Crystal record: Al4Sb3As (Pm-3m)

This crystal was derived from AlAs (F-43m) by relaxing it anew from the rocksalt structure, then replacing 75% of the As by Sb in an ordered pattern.

How was it computed?
The geometry is from r2SCAN (our DFT code, 500 eV cutoff) under symmetry constraints. Values from the hybrid HSE06 (our DFT code), PBEsol (our DFT code) and the machine-learned potential PET-OMat-S follow a separate relaxation.

Computing times, on virtual CPUs of a shared AMD EPYC server
Method | k-points | One run
r2SCAN (our DFT code) | 7×7×7 | 36 s on 1 CPU
r2SCAN (VASP) | 7×7×7 | not given
PBEsol (our DFT code) | 7×7×7 | 16 s on 1 CPU
OFR2 (VASP) | 7×7×7 | not given
HSE06 (our DFT code) | 6×6×6 | 1.7 min on 4 CPUs
PET-OMat-S | n/a | under 1 s on 1 CPU
One run is the wall time to compute the 8-atom cell from scratch, at fixed geometry with those k-points, plus any analysis of its bands, orbitals and charges, which differs between methods.

A machine-learned potential finds that this structure, once disturbed, distorts and gains at least 63 meV per atom. HSE06 tends to make a metal's bands too wide and its moments too large, so a GGA is often nearer to measurement. The density of states is a broadened average over interpolated bands, and can be 20% or more from the value at the Fermi level itself.

What does the calculation predict?
Method | Formation energy (eV/atom) | Volume per atom (Å³) | Bulk modulus (GPa) | Density of states within 0.4 eV of E_F (states/eV per atom)
r2SCAN | 0.015 | 22.25 | n/a | 0.44
HSE06 | −0.008 | 22.05 | 73 | 0.42
PBEsol | 0.009 | 21.89 | 72 | 0.47
PET-OMat-S | 0.049 | 22.63 | 69 | n/a

It has no band gap in r2SCAN. It has none in HSE06 either.

What is known of its stability?
At 0 K, r2SCAN finds it unstable, with imaginary vibration at the zone centre (down to 98i cm⁻¹).

Where are the atoms?
data_Al4Sb3As
_symmetry_space_group_name_H-M 'Pm-3m'
_symmetry_Int_Tables_number 221
_cell_length_a 5.625
_cell_length_b 5.625
_cell_length_c 5.625
_cell_angle_alpha 90
_cell_angle_beta 90
_cell_angle_gamma 90
loop_
_atom_site_label
_atom_site_fract_x
_atom_site_fract_y
_atom_site_fract_z
Al1 0 0 0.5
Al2 0.5 0.5 0.5
Sb1 0 0.5 0.5
As1 0 0 0